Relaxed structures: Ag6TeSe5

Biaxial strain was applied to Ag6TeSe5 in the (0001) plane. Positive strain is tensile. The atoms and the rest of the lattice relaxed, so that the only stress is the imposed one.

Ag6TeSe5 (P3m1), unstable to distortion according to a learned potential, relaxed in PBE (VASP):
{"group": "P3m1", "cell": {"a": 4.433, "c": 19.002}, "sites": [["Ag", "1b", "1/3", "2/3", 0.1035], ["Ag", "1b", "1/3", "2/3", 0.3879], ["Ag", "1b", "1/3", "2/3", 0.7435], ["Ag", "1c", "2/3", "1/3", 0.2509], ["Ag", "1c", "2/3", "1/3", 0.6171], ["Ag", "1c", "2/3", "1/3", 0.9008], ["Se", "1a", 0, 0, 0.0634], ["Se", "1a", 0, 0, 0.4288], ["Se", "1a", 0, 0, 0.938], ["Se", "1b", "1/3", "2/3", 0.2455], ["Se", "1c", "2/3", "1/3", 0.7571], ["Te", "1a", 0, 0, 0.5634]]}

Ag6TeSe5 (P3m1), -1.5% biaxial strain in the (0001) plane, relaxed in PBE (VASP):
{"group": "P3m1", "cell": {"a": 4.366, "c": 19.196}, "sites": [["Ag", "1b", "1/3", "2/3", 0.1032], ["Ag", "1b", "1/3", "2/3", 0.3835], ["Ag", "1b", "1/3", "2/3", 0.7326], ["Ag", "1c", "2/3", "1/3", 0.2656], ["Ag", "1c", "2/3", "1/3", 0.6206], ["Ag", "1c", "2/3", "1/3", 0.9001], ["Se", "1a", 0, 0, 0.0627], ["Se", "1a", 0, 0, 0.4291], ["Se", "1a", 0, 0, 0.9384], ["Se", "1b", "1/3", "2/3", 0.2431], ["Se", "1c", "2/3", "1/3", 0.7586], ["Te", "1a", 0, 0, 0.5624]]}

Ag6TeSe5 (P3m1), -3% biaxial strain in the (0001) plane, relaxed in PBE (VASP):
{"group": "P3m1", "cell": {"a": 4.3, "c": 19.421}, "sites": [["Ag", "1b", "1/3", "2/3", 0.1043], ["Ag", "1b", "1/3", "2/3", 0.3801], ["Ag", "1b", "1/3", "2/3", 0.7255], ["Ag", "1c", "2/3", "1/3", 0.2735], ["Ag", "1c", "2/3", "1/3", 0.6238], ["Ag", "1c", "2/3", "1/3", 0.8986], ["Se", "1a", 0, 0, 0.062], ["Se", "1a", 0, 0, 0.4298], ["Se", "1a", 0, 0, 0.9391], ["Se", "1b", "1/3", "2/3", 0.2418], ["Se", "1c", "2/3", "1/3", 0.7599], ["Te", "1a", 0, 0, 0.5616]]}

Ag6TeSe5 (P3m1), -4.5% biaxial strain in the (0001) plane, relaxed in PBE (VASP):
{"group": "P3m1", "cell": {"a": 4.233, "c": 19.68}, "sites": [["Ag", "1b", "1/3", "2/3", 0.1061], ["Ag", "1b", "1/3", "2/3", 0.3775], ["Ag", "1b", "1/3", "2/3", 0.7208], ["Ag", "1c", "2/3", "1/3", 0.2789], ["Ag", "1c", "2/3", "1/3", 0.6262], ["Ag", "1c", "2/3", "1/3", 0.8966], ["Se", "1a", 0, 0, 0.0611], ["Se", "1a", 0, 0, 0.4305], ["Se", "1a", 0, 0, 0.94], ["Se", "1b", "1/3", "2/3", 0.2408], ["Se", "1c", "2/3", "1/3", 0.7608], ["Te", "1a", 0, 0, 0.5607]]}

Ag6TeSe5 (P3m1), -4.5% biaxial strain in the (0001) plane, other dimensions held, relaxed in PBE (VASP):
{"group": "P3m1", "cell": {"a": 4.233, "c": 19.001}, "sites": [["Ag", "1b", "1/3", "2/3", 0.1032], ["Ag", "1b", "1/3", "2/3", 0.3796], ["Ag", "1b", "1/3", "2/3", 0.7209], ["Ag", "1c", "2/3", "1/3", 0.2784], ["Ag", "1c", "2/3", "1/3", 0.6247], ["Ag", "1c", "2/3", "1/3", 0.8996], ["Se", "1a", 0, 0, 0.0629], ["Se", "1a", 0, 0, 0.4283], ["Se", "1a", 0, 0, 0.9381], ["Se", "1b", "1/3", "2/3", 0.2401], ["Se", "1c", "2/3", "1/3", 0.762], ["Te", "1a", 0, 0, 0.5622]]}
